Trigonal SnTiSb2 from first principles

This crystal was modelled from CdTiSb2 (R3m; itself made from AlSb by substitution) by replacing Cd by Sn.

PBEsol: plane-wave DFT (VASP), gave the structure

Computing times, on virtual CPUs of a shared server
Method | k-points | One run
PBEsol (VASP) | 10×10×10 | 2.2 min on 1 CPU
One run is the wall time to compute the 4-atom cell from scratch, at fixed geometry with those k-points, plus any analysis of its bands, orbitals and charges, which differs between methods.

An atom moved by 1.2 Å as the cell relaxed, so its bonds may not be those that it was built with. The cell's proportions changed by 38% as it relaxed. The density of states is a broadened average over interpolated bands, and can be 20% or more from the value at the Fermi level itself. The orbitals' densities at the program's own Fermi level add up to more than the PBEsol density of states. Two such values in three are over 10% too low, and some by half. The Fermi velocity is from interpolated bands, which at times puts it 10 to 20% too low.

The crystal is trigonal (R3m). Its primitive cell in POSCAR format:
SnTiSb2
1.0
-4.3604 0 0
2.1802 -3.7762 0
2.1802 1.2587 7.9626
Ti Sn Sb
1 1 2
Direct
0.0049 0.0024 0.0073
0.0095 0.5047 0.5142
0.2586 0.6293 0.8879
0.227 0.1135 0.3405

In PBEsol it is unstable against its elements.

Property | PBEsol
Formation energy (eV/atom) | 0.197
Volume per atom (Å³) | 32.78
Density of states at E_F (states/eV per atom) | 0.79
Mean Fermi velocity (10⁵ m/s) | 2.1

It has no band gap in PBEsol, and the states at the Fermi level are mainly Ti d. The machine-learned potential PET-OMat-S has no result, as it relaxes the crystal to another structure.